Relaxed structures: GaP

Films of GaP with (110) faces were cut to different thicknesses. Each has the bulk's composition, and bare surfaces. The in-plane lattice was held at the bulk's, and all atoms relaxed.

The (110) surface of GaP (F-43m), 5.8 Å film, relaxed in PBE (VASP):
6
Lattice="5.5037 0 0 0 3.8917 0 0 0 16.8943" pbc="T T F"
P 4.137 0 6.291
Ga 2.952 1.946 6.842
Ga 5.274 0 8.447
P 1.188 1.946 8.447
Ga 2.952 1.946 10.052
P 4.137 0 10.603

The (110) surface of GaP (F-43m), 9.7 Å film, relaxed in PBE (VASP):
10
Lattice="5.5037 0 0 0 3.8917 0 0 0 20.7887" pbc="T T F"
P 4.179 0 6.298
Ga 3.033 1.946 6.916
Ga 5.378 0 8.379
P 1.256 1.946 8.449
P 4.05 0 10.394
Ga 2.655 1.946 10.394
P 1.256 1.946 12.34
Ga 5.378 0 12.41
Ga 3.033 1.946 13.873
P 4.179 0 14.491
